Relaxed structures: Al2PAs

One point defect at a time was put into Al2PAs: As-on-Al antisite (next to 1 As and 3 P); As interstitial. The perfect cell has 28 atoms. Its lattice was held, and the atoms relaxed.

A neutral As-on-Al antisite (next to 1 As and 3 P) in Al2PAs (R3m), 28-atom cell, relaxed in PBEsol (GPAW):
{"group": "R3", "cell": {"a": 10.437, "c": 19.33}, "sites": [["Al", "3a", 0, 0, 0.5029], ["Al", "9b", 0.0438, 0.2346, 0.6649], ["Al", "9b", 0.0483, 0.2414, 0.1692], ["Al", "9b", 0.1415, 0.7148, 0.5026], ["Al", "9b", 0.1427, 0.7106, 0.997], ["As", "3a", 0, 0, 0.1288], ["As", "3a", 0, 0, 0.9964], ["As", "9b", 0.0474, 0.2368, 0.7918], ["As", "9b", 0.1438, 0.7142, 0.1239], ["P", "3a", 0, 0, 0.6254], ["P", "9b", 0.0444, 0.2369, 0.2918], ["P", "9b", 0.1316, 0.7186, 0.6244]]}
